Tetragonal ZnCu3S4 from first principles

This crystal was built from CdSn3O4 (P4mm; itself made from SnO by substitution) by replacing O by S, then replacing Sn by Cu, then replacing Cd by Zn.

Structure relaxed by rev-vdW-DF2 in the program VASP.

Computing times, on virtual CPUs of a shared server
Method | k-points | One run
rev-vdW-DF2 (VASP) | 6×6×10 | 2.8 min on 2 CPUs
r2SCAN+rVV10 (VASP) | 6×6×10 | 6 min on 4 CPUs
One run is the wall time to compute the 8-atom cell from scratch, at fixed geometry with those k-points, plus any analysis of its bands, orbitals and charges, which differs between methods.

An atom moved by 0.8 Å as the cell relaxed, so its bonds may not be those that it was built with. A machine-learned potential finds that this structure, once disturbed, distorts and gains at least 243 meV per atom. The density of states is a broadened average over interpolated bands, and can be 20% or more from the value at the Fermi level itself. The formation energy's elemental references include the S8 molecule.

{"space_group": "P4mm (No. 99)", "abc_angstrom": [6.399, 6.399, 3.736], "angles": [90, 90, 90], "sites": [["S", "4d", 0.2477, 0.2477, 0.0093], ["Zn", "1b", 0.5, 0.5, 0.8017], ["Cu", "2c", 0, 0.5, 0.1408], ["Cu", "1a", 0, 0, 0.8795]]}

Property | rev-vdW-DF2
Formation energy (eV/atom) | −0.088
Volume per atom (Å³) | 19.12
Density of states at E_F (states/eV per atom) | 0.37

It has no band gap in rev-vdW-DF2, and the states at the Fermi level are mainly S p and Cu d.